Relaxed structures: Cu2Zn3

Films of Cu2Zn3 were cut with (010) or (100) faces. Each has the bulk's composition, and bare surfaces. The in-plane lattice was held at the bulk's, and all atoms relaxed.

The (010) surface of Cu2Zn3 (Fdd2), 9.2 Å film, relaxed in r2SCAN:
15
Lattice="4.9619 -0.0042 0 -2.2654 4.1695 0 0 0 21.6578" pbc="T T F"
Zn 2.531 3.789 6.593
Cu 0.087 4.157 7.225
Zn -0.925 1.903 7.468
Cu 1.567 2.189 8.278
Zn 0.422 0.113 9.065
Zn 2.928 0.01 9.605
Cu -0.95 2.197 10.105
Zn 1.457 1.882 10.829
Cu 2.503 4.073 11.553
Zn -0.038 3.799 12.053
Zn 3.505 1.788 12.593
Cu 1.14 1.957 13.38
Zn 2.736 3.892 14.19
Cu 2.56 0.1 14.433
Zn -0.727 2.019 15.065

The (010) surface of Cu2Zn3 (Fdd2), 9.2 Å film, relaxed in PBEsol:
15
Lattice="4.9447 -0.0005 0 -2.2545 4.1493 0 0 0 21.6578" pbc="T T F"
Zn 2.626 3.808 6.591
Cu 2.441 0.039 7.228
Zn -0.816 1.942 7.481
Cu 1.663 2.212 8.288
Zn 0.449 0.16 9.069
Zn 2.939 0.009 9.615
Cu -0.966 2.208 10.108
Zn 1.449 1.883 10.829
Cu 2.491 4.086 11.55
Zn -0.044 3.763 12.042
Zn 3.439 1.784 12.589
Cu 1.057 1.882 13.37
Zn 2.632 3.815 14.177
Cu 2.456 0.047 14.43
Zn -0.806 1.943 15.067
